Ti2NbMo3 (Cmmm)

Ti2NbMo3 was derived from Ti2TaMo3 (Cmmm; itself made from TiMo by substitution) by replacing Ta by Nb.

We optimised the atoms and lattice with plane-wave PBEsol in GPAW, keeping the symmetry. For comparison we relaxed it with the machine-learned potential PET-OMAD-S and RPBE (VASP).

Computing times, on virtual CPUs of a shared server
Method | k-points | One run
PBEsol (GPAW) | 13×13×3 | 2.1 min on 4 CPUs
RPBE (VASP) | 13×13×3 | not given
PET-OMAD-S | n/a | 1.2 s on 1 CPU
One run is the wall time to compute the 6-atom cell from scratch, at fixed geometry with those k-points, plus any analysis of its bands, orbitals and charges, which differs between methods.

The density of states is a broadened average over interpolated bands, and can be 20% or more from the value at the Fermi level itself.

Property | PBEsol | PET-OMAD-S | RPBE
Formation energy (eV/atom) | −0.082 | −0.081 | −0.058
Volume per atom (Å³) | 15.70 | 15.69 | 16.58
Bulk modulus (GPa) | n/a | 179 | n/a
Density of states at E_F (states/eV per atom) | 1.08 | n/a | 1.15

It has no band gap in PBEsol, and the states at the Fermi level are mainly Ti d and Mo d.

At 0 K, PET-OMAD-S finds no imaginary vibration in a supercell of 24 atoms.

The crystal is orthorhombic (Cmmm). Its primitive cell in POSCAR format:
Ti2NbMo3
1.0
-2.7799 -0.0026 0
0.9782 -2.6021 0
0 0 13.0169
Ti Mo Nb
2 3 1
Direct
0.5 0.5 0.8369
0.5 0.5 0.1631
0 0 0.3287
0 0 0.6713
0 0 0
0.5 0.5 0.5